Sr3Ti2PbO9 (P4/mmm)

Sr3Ti2PbO9 was derived from Sr3Ti2SnO9 (P4/mmm; itself made from SrTiO3 by substitution) by replacing Sn by Pb.

How was it computed?
The geometry is from PBE (Quantum ESPRESSO, 60 Ry cutoff) under symmetry constraints. Single-point runs followed with the hybrid HSE06 (VASP) and revPBE+U (VASP; U = 4.2 eV on Ti d).

Computing times, on virtual CPUs of a shared server
Method | k-points | One run
PBE (Quantum ESPRESSO) | 7×7×2 | 4.4 min on 8 CPUs
revPBE+U (VASP) | 7×7×2 | not given
r2SCAN (VASP) | 7×7×2 | not given
HSE06 (VASP) | 4×4×1 | not given
One run is the wall time to compute the 15-atom cell from scratch, at fixed geometry with those k-points, plus any analysis of its bands, orbitals and charges, which differs between methods.

A machine-learned potential finds that this structure, once disturbed, distorts and gains at least 42 meV per atom. Spin-orbit coupling is left out of the properties listed below, though the crystal holds Pb.

Where are the atoms?
The crystal is tetragonal, P4/mmm (No. 123), with a = 4.064 Å, c = 12.140 Å. Its sites are O 4i (0, 1/2, 0.1593), 2h (1/2, 1/2, 0.3175), 1c (1/2, 1/2, 0), 2e (0, 1/2, 1/2); Ti 2h (1/2, 1/2, 0.1599); Sr 2g (0, 0, 0.3157), 1a (0, 0, 0); Pb 1d (1/2, 1/2, 1/2). Ti has 6 O at 1.91 to 2.03 Å; Pb has 6 O at 2.03 to 2.22 Å.

What is known of its stability?
At 0 K, the machine-learned potential MACE-MPA-0 finds it unstable, with imaginary vibration at the zone centre (down to 217i cm⁻¹).

What does the calculation predict?
Property | Method and value
Band gap (eV) | PBE gives 0.61, HSE06 gives 1.58, revPBE+U gives 0.59
Formation energy (eV/atom) | PBE gives −2.587
Volume per atom (Å³) | PBE gives 13.37
Harmonic-mean electron mass (m_e) | revPBE+U gives 0.309
Harmonic-mean hole mass (m_e) | revPBE+U gives 0.55

In PBE the gap is indirect; the valence edge is mainly O p; the conduction edge is mainly Pb s and O p.